Relaxed structures: GeSiO4

Shear strain was applied to GeSiO4 between [001] and [100]. The strain is the decrease of the right angle between them, in hundredths of a radian. Indices refer to the conventional cell of the ordered crystal (Pmn21). On the tetragonal axes of the simpler crystal in which Si and Ge aren't told apart, [001] is of the type <100> and [100] is of the type <001>. Only the atoms relaxed in the strained cells.

GeSiO4 (Pmn21), +1.5% shear strain between [001] and [100], relaxed in PBEsol:
{"group": "Pc", "cell": {"a": 2.781, "b": 8.651, "c": 5.087, "beta": 122.28}, "sites": [["Ge", "2a", 0.9989, 0.1326, 0.4997], ["O", "2a", 0.2936, 0.2324, 0.2929], ["O", "2a", 0.3173, 0.2893, 0.8159], ["O", "2a", 0.6927, 0.0317, 0.6954], ["O", "2a", 0.6967, 0.4745, 0.1958], ["Si", "2a", 0.0008, 0.3819, 0.0002]]}

GeSiO4 (Pmn21), +3% shear strain between [001] and [100], relaxed in PBEsol:
{"group": "Pc", "cell": {"a": 2.782, "b": 8.651, "c": 5.053, "beta": 121.67}, "sites": [["Ge", "2a", 0.9981, 0.1326, 0.4997], ["O", "2a", 0.2938, 0.2323, 0.2926], ["O", "2a", 0.3183, 0.2894, 0.8156], ["O", "2a", 0.6905, 0.0318, 0.6959], ["O", "2a", 0.698, 0.4743, 0.1962], ["Si", "2a", 0.0014, 0.3819, 0.0002]]}

GeSiO4 (Pmn21), +4.5% shear strain between [001] and [100], relaxed in PBEsol:
{"group": "Pc", "cell": {"a": 2.782, "b": 8.651, "c": 5.018, "beta": 121.06}, "sites": [["Ge", "2a", 0.9973, 0.1325, 0.4997], ["O", "2a", 0.2938, 0.232, 0.2919], ["O", "2a", 0.3191, 0.2897, 0.815], ["O", "2a", 0.6884, 0.0321, 0.6966], ["O", "2a", 0.6995, 0.4741, 0.1968], ["Si", "2a", 0.0019, 0.3819, 0.0001]]}
